Relaxed structures: ZrFe2

In ZrFe2, one Fe atom in 16 was replaced by Co, Mo or Pt. All runs used one cell of 24 atoms, in which the atoms and the lattice relaxed.

ZrFe2 (Fd-3m), spin-polarized, relaxed in PBEsol (VASP):
{"group": "Fd-3m", "origin": 2, "cell": {"a": 6.921}, "sites": [["Fe", "16c", 0, 0, 0], ["Zr", "8b", 0.125, 0.125, 0.625]]}

Co substituting for Fe in ZrFe2 (Fd-3m), 1 in 16, spin-polarized, relaxed in PBEsol (VASP):
{"group": "R-3m", "cell": {"a": 9.769, "c": 12.003}, "sites": [["Co", "3b", 0, 0, 0.5], ["Fe", "9d", 0, 0.5, 0.5], ["Fe", "18f", 0, 0.2502, 0], ["Fe", "18h", 0.0831, 0.1661, 0.6672], ["Zr", "6c", 0, 0, 0.1247], ["Zr", "18h", 0.0005, 0.5002, 0.1251]]}

Mo substituting for Fe in ZrFe2 (Fd-3m), 1 in 16, spin-polarized, relaxed in PBEsol (VASP):
{"group": "R-3m", "cell": {"a": 9.84, "c": 12.042}, "sites": [["Fe", "9e", 0, 0.5, 0], ["Fe", "18g", 0, 0.2489, 0.5], ["Fe", "18h", 0.0852, 0.1704, 0.1684], ["Mo", "3a", 0, 0, 0], ["Zr", "6c", 0, 0, 0.3759], ["Zr", "18h", 0.0061, 0.503, 0.3752]]}

Pt substituting for Fe in ZrFe2 (Fd-3m), 1 in 16, spin-polarized, relaxed in PBEsol (VASP):
{"group": "R-3m", "cell": {"a": 9.788, "c": 12.165}, "sites": [["Fe", "9d", 0, 0.5, 0.5], ["Fe", "18f", 0, 0.2501, 0], ["Fe", "18h", 0.0843, 0.1686, 0.673], ["Pt", "3b", 0, 0, 0.5], ["Zr", "6c", 0, 0, 0.1226], ["Zr", "18h", 0.0025, 0.5012, 0.8751]]}
